SrSnSeTe (Pmm2)

The starting structure is a calculated one from the Alexandria database (agm005208698).

We optimised the atoms and lattice with plane-wave HSE06 in VASP, keeping the symmetry. We then ran LAK (VASP) on the result. For comparison we relaxed it with r2SCAN (VASP) and the machine-learned potential SevenNet-0.

Computing times, on virtual CPUs of a shared Intel Xeon server
Method | k-points | One run
HSE06 (VASP) | 5×4×5 | 5.5 min on 12 CPUs
r2SCAN (VASP) | 6×5×6 | 2.2 min on 1 CPU
LAK (VASP) | 6×5×6 | 3.3 min on 1 CPU
OFR2 (VASP) | 6×5×6 | 2.6 min on 1 CPU
HSEsol (VASP) | 4×3×4 | 6.3 min on 2 CPUs
SevenNet-0 | n/a | under 1 s on 1 CPU
One run is the wall time to compute the 4-atom cell from scratch, at fixed geometry with those k-points, plus any analysis of its bands, orbitals and charges, which differs between methods. Semilocal runs correct the energies, forces and stresses of HSE06 (VASP) for a coarse k-mesh, and a single run's time leaves them out.

Spin-orbit coupling is left out of the properties listed below, though the crystal holds Te.

data_SrSnSeTe
_symmetry_space_group_name_H-M 'Pmm2'
_symmetry_Int_Tables_number 25
_cell_length_a 4.462
_cell_length_b 6.334
_cell_length_c 4.755
_cell_angle_alpha 90
_cell_angle_beta 90
_cell_angle_gamma 90
loop_
_atom_site_label
_atom_site_fract_x
_atom_site_fract_y
_atom_site_fract_z
Se1 0 0.5 0.0549
Sr1 0 0 0.9972
Sn1 0.5 0.5 0.4278
Te1 0.5 0 0.4929

Sr has 2 Se at 3.18 and 4 Te at 3.25 to 3.28 Å; Sn has 4 Se at 2.85 to 3.72 and 2 Te at 3.18 Å.

At 0 K, PBEsol in the program Quantum ESPRESSO finds no imaginary vibration at the zone centre, though r2SCAN finds a vibration that is very soft or unstable.

Property | Method and value
Band gap (eV) | HSE06 gives 0.74, r2SCAN gives 0.56, LAK gives 0.61
Formation energy (eV/atom) | HSE06 gives −1.169, r2SCAN gives −1.224, SevenNet-0 gives −1.096
Volume per atom (Å³) | HSE06 gives 33.60, r2SCAN gives 33.73, SevenNet-0 gives 34.69
Bulk modulus (GPa) | SevenNet-0 gives 29
Harmonic-mean electron mass (m_e) | r2SCAN gives 0.358, LAK gives 0.325
Harmonic-mean hole mass (m_e) | r2SCAN gives 0.13, LAK gives 0.12
Shear modulus (GPa) | SevenNet-0 gives 12
Debye temperature from elasticity (K) | SevenNet-0 gives 158

In HSE06 the gap is indirect.